Relaxed structures: TiMoS4

The amount of Nb in TiMoS4 was varied, by putting it in place of one Ti atom in cells of 54 and 24 atoms. In each cell the atoms and the lattice relaxed.

TiMoS4 (P-6m2), relaxed in optB86b-vdW (VASP):
{"group": "P-6m2", "cell": {"a": 3.237, "c": 12.142}, "sites": [["Mo", "1c", "1/3", "2/3", 0], ["S", "2g", 0, 0, 0.127], ["S", "2h", "1/3", "2/3", 0.3741], ["Ti", "1b", 0, 0, 0.5]]}

Nb substituting for Ti in TiMoS4 (P-6m2), 11.1% Nb, relaxed in r2SCAN+D3(BJ) (VASP):
{"group": "P-6m2", "cell": {"a": 9.731, "c": 12.149}, "sites": [["Mo", "3j", 0.1111, 0.2222, 0], ["Mo", "3j", 0.1112, 0.5556, 0], ["Mo", "3j", 0.4445, 0.2222, 0], ["Nb", "1b", 0, 0, 0.5], ["S", "2g", 0, 0, 0.1258], ["S", "2h", "1/3", "2/3", 0.1258], ["S", "2i", "2/3", "1/3", 0.1258], ["S", "6n", 0.1112, 0.5556, 0.3749], ["S", "6n", 0.1119, 0.2238, 0.3737], ["S", "6n", 0.4451, 0.2225, 0.3754], ["S", "12o", 0.3333, 0, 0.1258], ["Ti", "1d", "1/3", "2/3", 0.5], ["Ti", "1f", "2/3", "1/3", 0.5], ["Ti", "6m", 0.0001, 0.3342, 0.5]]}

Nb substituting for Ti in TiMoS4 (P-6m2), 11.1% Nb, relaxed in rev-vdW-DF2 (Quantum ESPRESSO):
{"group": "P-6m2", "cell": {"a": 9.722, "c": 12.168}, "sites": [["Mo", "3j", 0.1111, 0.2222, 0], ["Mo", "3j", 0.1112, 0.5556, 0], ["Mo", "3j", 0.4445, 0.2222, 0], ["Nb", "1b", 0, 0, 0.5], ["S", "2g", 0, 0, 0.1268], ["S", "2h", "1/3", "2/3", 0.1268], ["S", "2i", "2/3", "1/3", 0.1268], ["S", "6n", 0.1112, 0.5556, 0.374], ["S", "6n", 0.1122, 0.2244, 0.3727], ["S", "6n", 0.445, 0.2225, 0.3745], ["S", "12o", 0.3334, 0, 0.1268], ["Ti", "1d", "1/3", "2/3", 0.5], ["Ti", "1f", "2/3", "1/3", 0.5], ["Ti", "6m", 0.3342, 0.0001, 0.5]]}

Nb substituting for Ti in TiMoS4 (P-6m2), 25% Nb, relaxed in r2SCAN+D3(BJ) (VASP):
{"group": "P-6m2", "cell": {"a": 6.487, "c": 12.182}, "sites": [["Mo", "1e", "2/3", "1/3", 0], ["Mo", "3j", 0.1667, 0.3334, 0], ["Nb", "1b", 0, 0, 0.5], ["S", "2g", 0, 0, 0.1255], ["S", "2i", "2/3", "1/3", 0.3752], ["S", "6n", 0.1678, 0.3356, 0.3737], ["S", "6n", 0.5, 0, 0.1255], ["Ti", "3k", 0.5004, 0.0007, 0.5]]}

Nb substituting for Ti in TiMoS4 (P-6m2), 25% Nb, relaxed in rev-vdW-DF2 (Quantum ESPRESSO):
{"group": "P-6m2", "cell": {"a": 6.48, "c": 12.197}, "sites": [["Mo", "1e", "2/3", "1/3", 0], ["Mo", "3j", 0.1667, 0.3333, 0], ["Nb", "1b", 0, 0, 0.5], ["S", "2g", 0, 0, 0.1266], ["S", "2i", "2/3", "1/3", 0.3742], ["S", "6n", 0.1681, 0.3363, 0.3726], ["S", "6n", 0.5, 0, 0.1265], ["Ti", "3k", 0.5005, 0.0009, 0.5]]}

Nb substituting for Ti in TiMoS4 (P-6m2), 25% Nb, relaxed in optB86b-vdW (VASP):
{"group": "P-6m2", "cell": {"a": 6.474, "c": 12.197}, "sites": [["Mo", "1e", "2/3", "1/3", 0], ["Mo", "3j", 0.1667, 0.3333, 0], ["Nb", "1b", 0, 0, 0.5], ["S", "2g", 0, 0, 0.1265], ["S", "2i", "2/3", "1/3", 0.3741], ["S", "6n", 0.1686, 0.3372, 0.3723], ["S", "6n", 0.5, 0, 0.1264], ["Ti", "3k", 0.5004, 0.0009, 0.5]]}
